Crystal record: Li2CaMgBr6 (R3)

Li2CaMgBr6 was modelled from Li2CaMgCl6 (R3) by replacing Cl by Br.

Method
Structure relaxed by PBEsol in the program VASP. Also run on that structure: the hybrid DD-RSH-CAM (VASP). Relaxed separately: the hybrid HSE06 (VASP) and the machine-learned potential SevenNet-l3i5.

Computing times, on virtual CPUs of a shared Intel Xeon server
Method | k-points | One run
PBEsol (VASP) | 5×5×5 | 4.2 min on 1 CPU
DD-RSH-CAM (VASP) | 3×3×3 | 5.7 min on 4 CPUs
HSE06 (VASP) | 3×3×3 | 2.3 min on 12 CPUs
SevenNet-l3i5 | n/a | under 1 s on 1 CPU
One run is the wall time to compute the 10-atom cell from scratch, at fixed geometry with those k-points, plus any analysis of its bands, orbitals and charges, which differs between methods. One run of DD-RSH-CAM (VASP) leaves out the run for its permittivity. Semilocal runs correct the energies, forces and stresses of HSE06 (VASP) for a coarse k-mesh, and a single run's time leaves them out.

The formation energy's elemental references include the Br2 molecule. DD-RSH-CAM is a range-separated dielectric-dependent hybrid on PBE, with full exact exchange at short range and a share 1/ε∞ at long range. Its range is here the published mean, and isn't fitted. By the cell's electronic permittivity in PBEsol, 1/ε∞ is 28.5%. The HSE06 k-mesh is coarse, which can put its gap about 0.05 eV off.

Structure
Trigonal, R3 (No. 146, hexagonal axes), with a = 6.825 Å, c = 18.808 Å
Li 3a (0, 0, 0.0056), 3a (0, 0, 0.5025)
Mg 3a (0, 0, 0.6917)
Br 9b (0.3259, 0.0018, 0.0964), 9b (0.0176, 0.6455, 0.2680)
Ca 3a (0, 0, 0.1952)

Li has 6 Br at 2.64 to 2.80 Å; Ca has 6 Br at 2.83 to 2.89 Å; Mg has 6 Br at 2.66 to 2.69 Å.

Stability
At 0 K, PBEsol finds no imaginary vibration at the zone centre.

Properties
Property | Method and value
Band gap (eV) | PBEsol gives 4.38, HSE06 gives 5.62, DD-RSH-CAM gives 6.96
Formation energy (eV/atom) | PBEsol gives −1.797, HSE06 gives −1.848, SevenNet-l3i5 gives −1.733
Volume per atom (Å³) | PBEsol gives 25.29, HSE06 gives 26.23, SevenNet-l3i5 gives 26.91
Bulk modulus (GPa) | PBEsol gives 28, SevenNet-l3i5 gives 25
Harmonic-mean electron mass (m_e) | HSE06 gives 0.336
Harmonic-mean hole mass (m_e) | HSE06 gives 0.96
Shear modulus (GPa) | PBEsol gives 13, SevenNet-l3i5 gives 11

In PBEsol the gap is direct; the valence edge is mainly Br p; the conduction edge is mainly Br s and Mg s.